Relaxed structures: ScGaO3

In ScGaO3, every Sc atom was replaced by Y or Lu. Each began in the structure of ScGaO3, and the atoms and the lattice relaxed within its symmetry.

ScGaO3 (R32), relaxed in r2SCAN (our DFT code):
{"group": "R32", "cell": {"a": 5.151, "c": 13.927}, "sites": [["Ga", "6c", 0, 0, 0.1046], ["O", "9d", 0, 0.711, 0], ["O", "9e", 0, 0.3171, 0.5], ["Sc", "6c", 0, 0, 0.3939]]}

ScGaO3 (R32), relaxed in LDA (GPAW):
{"group": "R32", "cell": {"a": 5.116, "c": 13.824}, "sites": [["Ga", "6c", 0, 0, 0.1041], ["O", "9d", 0, 0.7091, 0], ["O", "9e", 0, 0.3114, 0.5], ["Sc", "6c", 0, 0, 0.394]]}

ScGaO3 (R32), relaxed in r2SCAN+D3(BJ)-ATM (our DFT code):
{"group": "R32", "cell": {"a": 5.142, "c": 13.895}, "sites": [["Ga", "6c", 0, 0, 0.1046], ["O", "9d", 0, 0.7111, 0], ["O", "9e", 0, 0.3172, 0.5], ["Sc", "6c", 0, 0, 0.3938]]}

YGaO3 (R32), relaxed in r2SCAN (our DFT code):
{"group": "R32", "cell": {"a": 5.409, "c": 14.247}, "sites": [["Ga", "6c", 0, 0, 0.1037], ["O", "9d", 0, 0.7292, 0], ["O", "9e", 0, 0.3333, 0.5], ["Y", "6c", 0, 0, 0.3906]]}

YGaO3 (R32), relaxed in LDA (GPAW):
{"group": "R32", "cell": {"a": 5.353, "c": 14.153}, "sites": [["Ga", "6c", 0, 0, 0.1036], ["O", "9d", 0, 0.7269, 0], ["O", "9e", 0, 0.3278, 0.5], ["Y", "6c", 0, 0, 0.3909]]}

YGaO3 (R32), relaxed in r2SCAN+D3(BJ)-ATM (our DFT code):
{"group": "R32", "cell": {"a": 5.401, "c": 14.205}, "sites": [["Ga", "6c", 0, 0, 0.1038], ["O", "9d", 0, 0.7293, 0], ["O", "9e", 0, 0.3334, 0.5], ["Y", "6c", 0, 0, 0.3905]]}

LuGaO3 (R32), relaxed in r2SCAN (our DFT code):
{"group": "R32", "cell": {"a": 5.323, "c": 14.19}, "sites": [["Ga", "6c", 0, 0, 0.1038], ["Lu", "6c", 0, 0, 0.392], ["O", "9d", 0, 0.7238, 0], ["O", "9e", 0, 0.3278, 0.5]]}

LuGaO3 (R32), relaxed in PBEsol (our DFT code):
{"group": "R32", "cell": {"a": 5.318, "c": 14.19}, "sites": [["Ga", "6c", 0, 0, 0.104], ["Lu", "6c", 0, 0, 0.392], ["O", "9d", 0, 0.7232, 0], ["O", "9e", 0, 0.3256, 0.5]]}

LuGaO3 (R32), relaxed in LDA (GPAW):
{"group": "R32", "cell": {"a": 5.289, "c": 14.095}, "sites": [["Ga", "6c", 0, 0, 0.1037], ["Lu", "6c", 0, 0, 0.392], ["O", "9d", 0, 0.723, 0], ["O", "9e", 0, 0.3233, 0.5]]}

LuGaO3 (R32), relaxed in r2SCAN+D3(BJ)-ATM (our DFT code):
{"group": "R32", "cell": {"a": 5.315, "c": 14.153}, "sites": [["Ga", "6c", 0, 0, 0.1039], ["Lu", "6c", 0, 0, 0.3919], ["O", "9d", 0, 0.7239, 0], ["O", "9e", 0, 0.3279, 0.5]]}

LuGaO3 (R32), held on the lattice of ScGaO3, relaxed in r2SCAN (our DFT code):
{"group": "R32", "cell": {"a": 5.151, "c": 13.928}, "sites": [["Ga", "6c", 0, 0, 0.1043], ["Lu", "6c", 0, 0, 0.3927], ["O", "9d", 0, 0.7243, 0], ["O", "9e", 0, 0.3301, 0.5]]}

LuGaO3 (R32), held on the lattice of ScGaO3, relaxed in PBEsol (our DFT code):
{"group": "R32", "cell": {"a": 5.145, "c": 13.912}, "sites": [["Ga", "6c", 0, 0, 0.1046], ["Lu", "6c", 0, 0, 0.3925], ["O", "9d", 0, 0.724, 0], ["O", "9e", 0, 0.3279, 0.5]]}

LuGaO3 (R32), held on the lattice of ScGaO3, relaxed in LDA (GPAW):
{"group": "R32", "cell": {"a": 5.116, "c": 13.824}, "sites": [["Ga", "6c", 0, 0, 0.1043], ["Lu", "6c", 0, 0, 0.3924], ["O", "9d", 0, 0.7232, 0], ["O", "9e", 0, 0.3242, 0.5]]}

LuGaO3 (R32), held on the lattice of ScGaO3, relaxed in r2SCAN+D3(BJ)-ATM (our DFT code):
{"group": "R32", "cell": {"a": 5.142, "c": 13.896}, "sites": [["Ga", "6c", 0, 0, 0.1043], ["Lu", "6c", 0, 0, 0.3927], ["O", "9d", 0, 0.7244, 0], ["O", "9e", 0, 0.3301, 0.5]]}
